Relaxed structures: NaAgCl6

In NaAgCl6, one Cl atom in 24 (3-fold site) was replaced by S, Br or Te. All runs used one cell of 32 atoms, in which the atoms and the lattice relaxed.

NaAgCl6 (P-1), relaxed in r2SCAN+D3(BJ):
{"group": "P-1", "cell": {"a": 4.035, "b": 6.728, "c": 8.395, "alpha": 93.96, "beta": 100.18, "gamma": 90.89}, "sites": [["Ag", "1e", 0.5, 0.5, 0], ["Cl", "2i", 0.0686, 0.3297, 0.8173], ["Cl", "2i", 0.4082, 0.0991, 0.5751], ["Cl", "2i", 0.4351, 0.7728, 0.842], ["Na", "1a", 0, 0, 0]]}

NaAgCl6 (P-1), relaxed in HSE06+D3(BJ):
{"group": "P-1", "cell": {"a": 4.045, "b": 6.639, "c": 8.429, "alpha": 90.0, "beta": 102.91, "gamma": 90.08}, "sites": [["Ag", "1e", 0.5, 0.5, 0], ["Cl", "2i", 0.1388, 0.1146, 0.553], ["Cl", "2i", 0.2474, 0.6571, 0.1857], ["Cl", "2i", 0.4352, 0.786, 0.8422], ["Na", "1a", 0, 0, 0]]}

S substituting for Cl (3-fold site) in NaAgCl6 (P-1), 1 in 24, spin-polarized, relaxed in r2SCAN+D3(BJ):
32
Lattice="1.6127 -5.8759 -8.3728 -6.7115 0.6776 -8.081 7.9568 6.9266 0.061" pbc="T T T"
Cl -3.032 -3.804 -15.226
Cl 4.649 0.768 -12.954
Cl 0.553 0.688 -12.939
Cl -0.466 1.862 -11.656
Cl 3.637 1.953 -11.682
Cl 2.095 -3.491 -9.858
Cl -1.96 -3.585 -9.761
Cl 1.859 3.354 -9.724
Cl 3.482 -0.511 -9.579
Cl -2.129 3.187 -9.576
Cl -0.597 -0.57 -9.535
S -4.712 -0.781 -9.429
Ag 3.569 -2.487 -8.351
Ag -0.512 -2.525 -8.267
Na 9.5 1.087 -8.288
Na 1.476 0.888 -8.247
Na 5.472 0.968 -8.182
Na -2.46 0.867 -8.074
Ag -0.68 4.231 -8.064
Ag 3.332 4.229 -8.133
Cl 3.45 2.224 -6.863
Cl 7.525 2.463 -6.921
Cl 0.962 -1.496 -6.779
Cl 5.02 -1.491 -6.819
Cl -0.5 2.27 -6.815
Cl 4.786 5.423 -6.74
Cl 0.748 5.266 -6.541
Cl -0.803 -0.183 -4.719
Cl 3.27 -0.336 -4.647
Cl 2.279 0.865 -3.372
Cl -1.826 0.988 -3.436
Cl 5.882 5.519 -1.222

S substituting for Cl (3-fold site) in NaAgCl6 (P-1), 1 in 24, spin-polarized, relaxed in rVV10:
32
Lattice="1.727 -5.9305 -7.9042 -6.6089 0.5729 -7.4394 8.2033 7.1829 -0.1382" pbc="T T T"
Cl -2.748 -3.92 -14.166
Cl -1.318 -0.878 -13.835
Cl 5.12 0.884 -12.299
Cl 0.967 0.712 -12.16
Cl 3.956 2.082 -11.075
Cl -0.209 1.902 -10.932
Cl 2.24 -3.476 -9.444
Cl -1.886 -3.606 -9.257
Cl 2.084 3.505 -9.335
S -4.859 -0.97 -9.088
Cl 3.659 -0.416 -9.147
Cl -0.448 -0.545 -8.984
Na 9.877 1.273 -8.053
Ag 3.76 -2.451 -7.932
Na 5.756 1.117 -7.818
Ag 3.64 4.406 -7.774
Ag -0.37 -2.564 -7.741
Na 1.726 0.922 -7.684
Ag -0.427 4.296 -7.553
Na -2.29 0.869 -7.488
Cl 7.919 2.612 -6.623
Cl 3.78 2.375 -6.451
Cl 5.169 5.635 -6.408
Cl -0.239 2.296 -6.284
Cl 1.183 -1.559 -6.237
Cl 1.093 5.347 -6.058
Cl 3.599 -0.298 -4.486
Cl -0.62 -0.217 -4.384
Cl 2.452 0.842 -3.171
Cl -1.815 0.979 -3.169
Cl 4.659 2.661 -1.614
Cl 6.004 5.729 -1.36

S substituting for Cl (3-fold site) in NaAgCl6 (P-1), 1 in 24, spin-polarized, relaxed in HSE06+D3(BJ):
32
Lattice="1.9001 -6.0572 -8.6509 -6.3776 0.3261 -7.7934 8.0348 6.9117 -0.0346" pbc="T T T"
Cl -2.338 -4.377 -15.278
Cl -1.049 -1.424 -14.872
Cl 5.142 0.27 -12.959
Cl 1.048 0.138 -12.789
Cl 4.21 1.706 -11.965
Cl 0.084 1.538 -11.771
Cl 2.439 -3.659 -10.112
Cl -1.628 -3.791 -9.825
Cl 3.761 -0.708 -9.747
Cl 2.249 3.111 -9.735
Cl -0.325 -0.808 -9.53
Cl -1.713 2.879 -9.418
S -4.489 -1.079 -9.292
Na 9.866 0.886 -8.667
Ag 3.89 -2.698 -8.605
Na 5.832 0.734 -8.372
Ag -0.197 -2.771 -8.338
Na 1.832 0.618 -8.291
Ag 3.707 3.921 -8.136
Na -2.101 0.555 -7.947
Ag -0.303 3.89 -7.897
Cl 7.971 2.19 -7.167
Cl 1.26 -1.777 -6.858
Cl 3.87 1.895 -6.941
Cl 5.14 5.109 -6.762
Cl -0.067 1.916 -6.735
Cl 1.092 4.895 -6.373
Cl 3.427 -0.564 -4.629
Cl -0.678 -0.484 -4.499
Cl 2.528 0.881 -3.617
Cl -1.63 0.949 -3.517
Cl 5.868 5.541 -1.258

Br substituting for Cl (3-fold site) in NaAgCl6 (P-1), 1 in 24, relaxed in r2SCAN+D3(BJ):
32
Lattice="1.5865 -5.8305 -8.4397 -6.7296 0.7672 -8.2412 7.8687 6.87 0.0698" pbc="T T T"
Cl -3.137 -3.622 -15.349
Cl 0.502 0.738 -13.094
Cl 4.572 0.799 -13.139
Cl -0.499 1.884 -11.777
Cl 3.572 1.941 -11.815
Cl -1.99 -3.534 -9.865
Cl 2.041 -3.468 -9.888
Br -4.699 -0.576 -9.77
Cl 1.799 3.242 -9.785
Cl 3.403 -0.488 -9.652
Cl -2.215 3.201 -9.706
Cl -0.637 -0.539 -9.609
Ag 3.497 -2.439 -8.382
Ag -0.556 -2.493 -8.342
Na 1.378 0.895 -8.293
Na 5.393 0.973 -8.325
Na 9.41 1.076 -8.312
Ag 3.264 4.282 -8.296
Na -2.636 0.864 -8.209
Ag -0.759 4.241 -8.204
Cl 3.37 2.334 -6.993
Cl 7.386 2.43 -6.991
Cl 4.953 -1.409 -6.873
Cl -0.639 2.292 -6.928
Cl 0.902 -1.469 -6.835
Cl 4.705 5.351 -6.796
Cl 0.697 5.278 -6.705
Cl 3.222 -0.085 -4.866
Cl -0.842 -0.167 -4.782
Cl 2.229 1.098 -3.575
Cl -1.836 0.984 -3.461
Cl 5.851 5.431 -1.223

Br substituting for Cl (3-fold site) in NaAgCl6 (P-1), 1 in 24, relaxed in rVV10:
32
Lattice="1.6533 -5.8457 -8.132 -6.7248 0.7774 -7.8923 7.9981 6.9895 -0.0408" pbc="T T T"
Cl -3.021 -3.62 -14.711
Cl 0.692 0.818 -12.663
Cl 4.807 0.903 -12.747
Cl 3.683 2.038 -11.425
Cl -0.434 1.953 -11.347
Cl -1.991 -3.536 -9.57
Cl 2.093 -3.452 -9.635
Cl 1.885 3.339 -9.556
Br -4.698 -0.552 -9.439
Cl 3.504 -0.416 -9.406
Cl -2.178 3.266 -9.444
Cl -0.585 -0.487 -9.32
Ag 3.604 -2.408 -8.116
Na 5.54 1.054 -8.095
Na 9.599 1.186 -8.107
Ag 3.404 4.386 -8.052
Ag -0.499 -2.483 -8.035
Na 1.482 0.953 -8.021
Na -2.575 0.901 -7.887
Ag -0.665 4.324 -7.93
Cl 7.574 2.521 -6.772
Cl 3.519 2.395 -6.733
Cl 5.116 -1.366 -6.593
Cl -0.535 2.336 -6.632
Cl 1.02 -1.447 -6.518
Cl 4.901 5.472 -6.544
Cl 0.845 5.377 -6.419
Cl 3.367 -0.055 -4.747
Cl -0.749 -0.143 -4.628
Cl 2.246 1.123 -3.458
Cl -1.872 0.999 -3.312
Cl 5.936 5.544 -1.319

Br substituting for Cl (3-fold site) in NaAgCl6 (P-1), 1 in 24, relaxed in HSE06+D3(BJ):
32
Lattice="1.8383 -5.9893 -8.6782 -6.4461 0.4618 -7.9946 7.9428 6.856 -0.0101" pbc="T T T"
Na 3.297 1.358 -16.598
Cl -2.524 -4.121 -15.367
Cl 5.006 0.338 -13.133
Cl 0.927 0.251 -12.962
Cl 4.068 1.698 -12.041
Cl -0.011 1.619 -11.882
Cl 2.343 -3.626 -10.075
Cl -1.691 -3.714 -9.932
Cl 3.645 -0.674 -9.788
Cl 2.161 3.018 -9.798
Br -4.488 -0.808 -9.616
Cl -0.405 -0.747 -9.61
Cl -1.867 2.942 -9.571
Ag 3.782 -2.627 -8.581
Na 5.711 0.764 -8.51
Ag -0.286 -2.707 -8.409
Na 1.685 0.657 -8.337
Ag 3.6 4.021 -8.305
Na -2.339 0.59 -8.108
Ag -0.433 3.944 -8.069
Cl 7.767 2.196 -7.204
Cl 5.218 -1.628 -7.084
Cl 3.75 2.059 -7.079
Cl 1.141 -1.712 -6.901
Cl -0.274 1.985 -6.87
Cl 5.016 5.06 -6.807
Cl 0.999 4.938 -6.567
Cl 3.345 -0.28 -4.85
Cl -0.737 -0.404 -4.623
Cl 2.42 1.121 -3.803
Cl -1.662 0.962 -3.527
Cl 5.863 5.448 -1.261
